Relaxed structures: Sr2LaFeO6

In Sr2LaFeO6, one Sr atom in 6 was replaced by Na, K or Ba. All runs used one cell of 30 atoms, in which the atoms and the lattice relaxed.

Na substituting for Sr in Sr2LaFeO6 (R-3), 1 in 6, spin-polarized, relaxed in PBE (VASP):
30
Lattice="-2.9679 5.1406 0 2.9679 5.1406 0 0 0 -13.9074" pbc="T T T"
La 0 0 -13.788
Sr 0 6.854 -12.938
O -0.494 2.01 -12.74
O 1.474 3.708 -12.74
O -0.98 4.563 -12.74
Fe 0 3.427 -11.607
O 1.003 2.271 -10.548
O -1.502 3.136 -10.548
O 0.499 4.874 -10.548
Na 0 0 -10.028
La 0 6.854 -9.364
Sr 0 3.427 -8.298
O -1.449 5.561 -8.001
O 1.845 6.246 -8.001
O -0.395 8.756 -8.001
Fe 0 0 -6.964
O 0.405 1.48 -5.859
O -1.889 4.049 -5.859
O 1.483 4.751 -5.859
Sr 0 6.854 -5.737
La 0 3.427 -4.648
Sr 0 0 -3.56
O -0.399 5.365 -3.385
O 1.489 7.253 -3.385
O -1.09 7.944 -3.385
Fe 0 6.854 -2.31
O 1.109 5.768 -1.225
O -1.495 6.437 -1.225
O 0.386 8.357 -1.225
Sr 0 3.427 -1.054

K substituting for Sr in Sr2LaFeO6 (R-3), 1 in 6, spin-polarized, relaxed in PBE (VASP):
30
Lattice="-2.9766 5.1557 0 2.9766 5.1557 0 0 0 -14.0289" pbc="T T T"
La 0 0 -14.02
Sr 0 6.874 -12.992
O -0.389 1.974 -12.849
O 1.461 3.832 -12.849
O -1.072 4.505 -12.849
Fe 0 3.437 -11.73
O 1.182 2.484 -10.652
O -1.416 2.89 -10.652
O 0.234 4.937 -10.652
K 0 0 -10.495
La 0 6.874 -9.356
Sr 0 3.437 -8.365
O -1.453 5.572 -8.002
O 1.854 6.267 -8.002
O -0.401 8.783 -8.002
Fe 0 0 -6.99
O 0.409 1.482 -5.87
O -1.898 4.06 -5.87
O 1.489 4.769 -5.87
Sr 0 6.874 -5.733
La 0 3.437 -4.669
Sr 0 0 -3.643
O -0.412 5.385 -3.409
O 1.496 7.262 -3.409
O -1.084 7.976 -3.409
Fe 0 6.874 -2.333
O 1.084 5.778 -1.241
O -1.491 6.484 -1.241
O 0.407 8.361 -1.241
Sr 0 3.437 -1.051

Ba substituting for Sr in Sr2LaFeO6 (R-3), 1 in 6, spin-polarized, relaxed in PBE (VASP):
30
Lattice="-2.9801 5.1616 0 2.9801 5.1616 0 0 0 -14.0441" pbc="T T T"
Sr 0 6.882 -13.02
O -0.362 1.941 -12.824
O 1.48 3.878 -12.824
O -1.118 4.504 -12.824
Fe 0 3.441 -11.727
O 1.189 2.471 -10.629
O -1.434 2.896 -10.629
O 0.246 4.956 -10.629
Ba 0 0 -10.523
La 0 6.882 -9.319
Sr 0 3.441 -8.313
O -1.468 5.549 -8.055
O 1.889 6.278 -8.055
O -0.421 8.82 -8.055
Fe 0 0 -6.989
O 0.419 1.488 -5.895
O -1.901 4.055 -5.895
O 1.482 4.78 -5.895
Sr 0 6.882 -5.703
La 0 3.441 -4.665
Sr 0 0 -3.678
O -0.428 5.396 -3.431
O 1.501 7.255 -3.431
O -1.074 7.996 -3.431
Fe 0 6.882 -2.351
O 1.067 5.77 -1.253
O -1.497 6.514 -1.253
O 0.43 8.363 -1.253
Sr 0 3.441 -1.027
La 0 0 -0.065
